Relaxed structures: ScVO4

Films of ScVO4 with (010) faces were cut to different thicknesses. Each has the bulk's composition, and bare surfaces. Indices refer to the conventional cell of the ordered crystal (P2/c). The in-plane lattice was held at the bulk's, and all atoms relaxed.

ScVO4 (P2/c), relaxed in r2SCAN:
{"group": "P2/c", "cell": {"a": 4.75, "b": 5.249, "c": 4.947, "beta": 96.97}, "sites": [["O", "4g", 0.2512, 0.0972, 0.0981], ["O", "4g", 0.2654, 0.4214, 0.4979], ["Sc", "2e", 0, 0.2473, 0.75], ["V", "2f", 0.5, 0.3028, 0.25]]}

ScVO4 (P2/c), relaxed in r2SCAN+rVV10:
{"group": "P2/c", "cell": {"a": 4.743, "b": 5.205, "c": 4.943, "beta": 97.19}, "sites": [["O", "4g", 0.2506, 0.0939, 0.0996], ["O", "4g", 0.2643, 0.4234, 0.4958], ["Sc", "2e", 0, 0.2473, 0.75], ["V", "2f", 0.5, 0.3025, 0.25]]}

The (010) surface of ScVO4 (P2/c), 5.2 Å film, relaxed in r2SCAN:
12
Lattice="4.9481 0.025 0 -0.6003 4.7116 0 0 0 17.2231" pbc="T T F"
O -0.058 1.395 6.432
O 1.932 3.33 6.432
V 0.937 2.362 7.366
Sc 3.711 0.019 7.5
O 2.094 1.167 8.094
O -0.221 3.557 8.094
O 4.568 1.179 9.129
O 2.253 3.57 9.129
Sc 1.237 0.006 9.723
V 3.411 2.375 9.857
O 2.416 1.407 10.791
O 4.406 3.342 10.791

The (010) surface of ScVO4 (P2/c), 5.2 Å film, relaxed in PBEsol:
12
Lattice="4.9342 -0.0021 0 -0.6244 4.7053 0 0 0 17.2231" pbc="T T F"
O -0.055 1.382 6.45
O 1.897 3.322 6.45
V 0.921 2.352 7.403
Sc 3.701 -0.002 7.509
O 2.109 1.158 8.104
O -0.267 3.546 8.104
O 4.576 1.157 9.119
O 2.201 3.545 9.119
Sc 1.234 -0.001 9.714
V 3.388 2.351 9.82
O 2.412 1.381 10.773
O 4.364 3.321 10.773

The (010) surface of ScVO4 (P2/c), 5.2 Å film, relaxed in r2SCAN+rVV10:
12
Lattice="4.9423 0.0163 0 -0.6078 4.7028 0 0 0 17.2231" pbc="T T F"
O -0.057 1.389 6.436
O 1.921 3.322 6.436
V 0.932 2.355 7.377
Sc 3.707 0.012 7.499
O 2.099 1.163 8.098
O -0.235 3.548 8.098
O 4.57 1.172 9.125
O 2.236 3.556 9.125
Sc 1.236 0.004 9.724
V 3.403 2.364 9.846
O 2.414 1.397 10.787
O 4.392 3.331 10.787

The (010) surface of ScVO4 (P2/c), 5.2 Å film, relaxed in HSE06:
12
Lattice="4.9299 0.023 0 -0.6 4.6982 0 0 0 17.2231" pbc="T T F"
O -0.056 1.4 6.432
O 1.921 3.31 6.432
V 0.932 2.355 7.354
Sc 3.697 0.017 7.514
O 2.075 1.162 8.088
O -0.21 3.548 8.088
O 4.54 1.173 9.135
O 2.255 3.559 9.135
Sc 1.232 0.006 9.709
V 3.397 2.366 9.869
O 2.409 1.411 10.791
O 4.386 3.321 10.791

The (010) surface of ScVO4 (P2/c), 10.4 Å film, relaxed in r2SCAN:
24
Lattice="4.9481 0.025 0 -0.6003 4.7116 0 0 0 22.4147" pbc="T T F"
O -0.023 1.392 6.387
O 1.896 3.333 6.387
Sc 3.711 0.019 7.401
V 0.937 2.362 7.363
O 2.159 1.164 8.068
O -0.285 3.56 8.068
O 4.682 1.266 8.982
O 2.14 3.483 8.982
V 3.411 2.375 9.657
Sc 1.237 0.006 9.781
O 2.703 1.23 10.676
O 4.119 3.519 10.676
O 0.229 1.218 11.738
O 1.644 3.506 11.738
Sc 3.711 0.019 12.633
V 0.937 2.362 12.758
O 2.208 1.254 13.432
O -0.334 3.471 13.432
O 4.633 1.177 14.347
O 2.189 3.572 14.347
Sc 1.237 0.006 15.013
V 3.411 2.375 15.052
O 2.451 1.404 16.028
O 4.37 3.345 16.028

The (010) surface of ScVO4 (P2/c), 10.4 Å film, relaxed in PBEsol:
24
Lattice="4.9342 -0.0021 0 -0.6244 4.7053 0 0 0 22.4147" pbc="T T F"
O -0.019 1.371 6.431
O 1.861 3.334 6.431
Sc 3.701 -0.002 7.447
V 0.921 2.352 7.419
O 2.174 1.165 8.112
O -0.331 3.539 8.112
O 4.689 1.238 9.005
O 2.088 3.464 9.005
V 3.388 2.351 9.649
Sc 1.234 -0.001 9.817
O 2.717 1.201 10.692
O 4.059 3.501 10.692
O 0.25 1.202 11.723
O 1.592 3.502 11.723
Sc 3.701 -0.002 12.597
V 0.921 2.352 12.766
O 2.222 1.239 13.409
O -0.379 3.465 13.409
O 4.641 1.164 14.303
O 2.136 3.538 14.303
Sc 1.234 -0.001 14.967
V 3.388 2.351 14.996
O 2.448 1.37 15.984
O 4.328 3.333 15.984

The (010) surface of ScVO4 (P2/c), 10.4 Å film, relaxed in r2SCAN+rVV10:
24
Lattice="4.9423 0.0163 0 -0.6078 4.7028 0 0 0 22.4147" pbc="T T F"
O -0.019 1.383 6.422
O 1.883 3.328 6.422
Sc 3.707 0.012 7.434
V 0.932 2.355 7.404
O 2.165 1.164 8.107
O -0.302 3.547 8.107
O 4.686 1.258 9.006
O 2.12 3.47 9.006
V 3.403 2.364 9.668
Sc 1.236 0.004 9.824
O 2.72 1.214 10.702
O 4.085 3.514 10.702
O 0.249 1.206 11.713
O 1.614 3.505 11.713
Sc 3.707 0.012 12.591
V 0.932 2.355 12.747
O 2.215 1.25 13.409
O -0.351 3.461 13.409
O 4.636 1.172 14.307
O 2.169 3.555 14.307
Sc 1.236 0.004 14.981
V 3.403 2.364 15.01
O 2.452 1.391 15.993
O 4.354 3.336 15.993

The (010) surface of ScVO4 (P2/c), 15.6 Å film, relaxed in r2SCAN:
36
Lattice="4.9481 0.025 0 -0.6003 4.7116 0 0 0 27.6064" pbc="T T F"
O -0.013 1.386 6.375
O 1.887 3.339 6.375
Sc 3.711 0.019 7.386
V 0.937 2.362 7.356
O 2.173 1.174 8.062
O -0.299 3.55 8.062
O 4.696 1.268 8.961
O 2.126 3.481 8.961
V 3.411 2.375 9.618
Sc 1.237 0.006 9.796
O 2.744 1.219 10.657
O 4.078 3.53 10.657
O 0.298 1.198 11.684
O 1.576 3.526 11.684
Sc 3.711 0.019 12.502
V 0.937 2.362 12.749
O 2.285 1.255 13.387
O -0.411 3.469 13.387
O 4.759 1.267 14.219
O 2.063 3.482 14.219
V 3.411 2.375 14.857
Sc 1.237 0.006 15.104
O 2.772 1.21 15.922
O 4.05 3.539 15.922
O 0.27 1.206 16.95
O 1.604 3.518 16.95
Sc 3.711 0.019 17.811
V 0.937 2.362 17.989
O 2.222 1.256 18.645
O -0.348 3.468 18.645
O 4.647 1.187 19.545
O 2.175 3.562 19.545
Sc 1.237 0.006 20.22
V 3.411 2.375 20.251
O 2.461 1.398 21.231
O 4.361 3.351 21.231

The (010) surface of ScVO4 (P2/c), 15.6 Å film, relaxed in PBEsol:
36
Lattice="4.9342 -0.0021 0 -0.6244 4.7053 0 0 0 27.6064" pbc="T T F"
O -0.012 1.366 6.443
O 1.854 3.339 6.443
V 0.921 2.352 7.434
Sc 3.701 -0.002 7.458
O 2.184 1.173 8.13
O -0.342 3.531 8.13
O 4.699 1.239 9.009
O 2.078 3.463 9.009
V 3.388 2.351 9.638
Sc 1.234 -0.001 9.851
O 2.754 1.192 10.7
O 4.023 3.51 10.7
O 0.315 1.177 11.693
O 1.528 3.527 11.693
Sc 3.701 -0.002 12.512
V 0.921 2.352 12.771
O 2.281 1.241 13.402
O -0.438 3.463 13.402
O 4.748 1.24 14.205
O 2.029 3.462 14.205
V 3.388 2.351 14.836
Sc 1.234 -0.001 15.095
O 2.782 1.176 15.913
O 3.995 3.526 15.913
O 0.287 1.193 16.907
O 1.556 3.511 16.907
Sc 3.701 -0.002 17.755
V 0.921 2.352 17.968
O 2.232 1.24 18.598
O -0.389 3.464 18.598
O 4.652 1.172 19.476
O 2.125 3.53 19.476
Sc 1.234 -0.001 20.148
V 3.388 2.351 20.173
O 2.455 1.365 21.163
O 4.321 3.338 21.163

The (010) surface of ScVO4 (P2/c), 15.6 Å film, relaxed in r2SCAN+rVV10:
36
Lattice="4.9423 0.0163 0 -0.6078 4.7028 0 0 0 27.6064" pbc="T T F"
O -0.012 1.378 6.42
O 1.875 3.333 6.42
Sc 3.707 0.012 7.431
V 0.932 2.355 7.406
O 2.176 1.172 8.111
O -0.313 3.539 8.111
O 4.695 1.258 8.998
O 2.11 3.469 8.998
V 3.403 2.364 9.646
Sc 1.236 0.004 9.843
O 2.752 1.207 10.696
O 4.054 3.52 10.696
O 0.309 1.188 11.687
O 1.554 3.523 11.687
Sc 3.707 0.012 12.504
V 0.932 2.355 12.759
O 2.279 1.247 13.398
O -0.416 3.464 13.398
O 4.75 1.255 14.209
O 2.055 3.472 14.209
V 3.403 2.364 14.848
Sc 1.236 0.004 15.102
O 2.78 1.196 15.92
O 4.026 3.531 15.92
O 0.281 1.199 16.911
O 1.582 3.512 16.911
Sc 3.707 0.012 17.763
V 0.932 2.355 17.96
O 2.224 1.25 18.608
O -0.361 3.461 18.608
O 4.647 1.181 19.496
O 2.158 3.547 19.496
Sc 1.236 0.004 20.176
V 3.403 2.364 20.201
O 2.459 1.386 21.186
O 4.347 3.341 21.186

The (010) surface of ScVO4 (P2/c), 15.6 Å film, relaxed in HSE06:
36
Lattice="4.9299 0.023 0 -0.6 4.6982 0 0 0 27.6064" pbc="T T F"
O -0.021 1.398 6.236
O 1.886 3.312 6.236
V 0.932 2.355 7.199
Sc 3.697 0.017 7.262
O 2.138 1.159 7.903
O -0.273 3.551 7.903
O 4.651 1.256 8.838
O 2.144 3.477 8.838
V 3.397 2.366 9.518
Sc 1.232 0.006 9.593
O 2.671 1.244 10.514
O 4.124 3.488 10.514
O 0.229 1.233 11.692
O 1.636 3.477 11.692
Sc 3.697 0.017 12.558
V 0.932 2.355 12.717
O 2.247 1.24 13.364
O -0.382 3.47 13.364
O 4.712 1.251 14.242
O 2.083 3.481 14.242
V 3.397 2.366 14.889
Sc 1.232 0.006 15.049
O 2.694 1.244 15.914
O 4.101 3.488 15.914
O 0.206 1.233 17.093
O 1.659 3.477 17.093
Sc 3.697 0.017 18.013
V 0.932 2.355 18.088
O 2.186 1.244 18.768
O -0.321 3.465 18.768
O 4.603 1.17 19.703
O 2.191 3.563 19.703
Sc 1.232 0.006 20.344
V 3.397 2.366 20.408
O 2.444 1.409 21.37
O 4.351 3.324 21.37
